Relaxed structures: LiH

In LiH, every Li atom was replaced by Na, K or Cs. Each began in the structure of LiH, and the atoms and the lattice relaxed within its symmetry.

LiH (Fm-3m), relaxed in optB88-vdW (CP2K):
{"group": "Fm-3m", "cell": {"a": 4.012}, "sites": [["H", "4b", 0, 0, 0.5], ["Li", "4a", 0, 0, 0]]}

NaH (Fm-3m), relaxed in optB88-vdW (CP2K):
{"group": "Fm-3m", "cell": {"a": 4.798}, "sites": [["H", "4b", 0, 0, 0.5], ["Na", "4a", 0, 0, 0]]}

KH (Fm-3m), relaxed in optB88-vdW (CP2K):
{"group": "Fm-3m", "cell": {"a": 5.6}, "sites": [["H", "4b", 0, 0, 0.5], ["K", "4a", 0, 0, 0]]}

CsH (Fm-3m), relaxed in optB88-vdW (CP2K):
{"group": "Fm-3m", "cell": {"a": 6.334}, "sites": [["Cs", "4a", 0, 0, 0], ["H", "4b", 0, 0, 0.5]]}
